Relaxed structures: Ti12In2TlSn

A uniaxial stress strained Ti12In2TlSn along [0001]. Positive strain is tensile. The atoms and the rest of the lattice relaxed, so that the only stress is the imposed one.

Ti12In2TlSn (P-6m2), +0.75% uniaxial strain along [0001], relaxed in PBEsol:
{"group": "P-6m2", "cell": {"a": 5.828, "c": 9.536}, "sites": [["In", "2h", "1/3", "2/3", 0.2503], ["Sn", "1a", 0, 0, 0], ["Ti", "3j", 0.5026, 0.0051, 0], ["Ti", "3k", 0.5014, 0.0028, 0.5], ["Ti", "6n", 0.3369, 0.1685, 0.2479], ["Tl", "1b", 0, 0, 0.5]]}

Ti12In2TlSn (P-6m2), +1.5% uniaxial strain along [0001], relaxed in PBEsol:
{"group": "P-6m2", "cell": {"a": 5.817, "c": 9.607}, "sites": [["In", "2h", "1/3", "2/3", 0.2504], ["Sn", "1a", 0, 0, 0], ["Ti", "3j", 0.5024, 0.0047, 0], ["Ti", "3k", 0.5012, 0.0024, 0.5], ["Ti", "6n", 0.3365, 0.1683, 0.2478], ["Tl", "1b", 0, 0, 0.5]]}

Ti12In2TlSn (P-6m2), +2.25% uniaxial strain along [0001], relaxed in PBEsol:
{"group": "P-6m2", "cell": {"a": 5.808, "c": 9.678}, "sites": [["In", "2h", "1/3", "2/3", 0.2504], ["Sn", "1a", 0, 0, 0], ["Ti", "3j", 0.5022, 0.0043, 0], ["Ti", "3k", 0.501, 0.0019, 0.5], ["Ti", "6n", 0.3361, 0.1681, 0.2477], ["Tl", "1b", 0, 0, 0.5]]}

Ti12In2TlSn (P-6m2), +2.25% uniaxial strain along [0001], other dimensions held, relaxed in PBEsol:
{"group": "P-6m2", "cell": {"a": 5.839, "c": 9.678}, "sites": [["In", "2h", "1/3", "2/3", 0.2504], ["Sn", "1a", 0, 0, 0], ["Ti", "3j", 0.5023, 0.0046, 0], ["Ti", "3k", 0.5011, 0.0023, 0.5], ["Ti", "6n", 0.3364, 0.1682, 0.2477], ["Tl", "1b", 0, 0, 0.5]]}
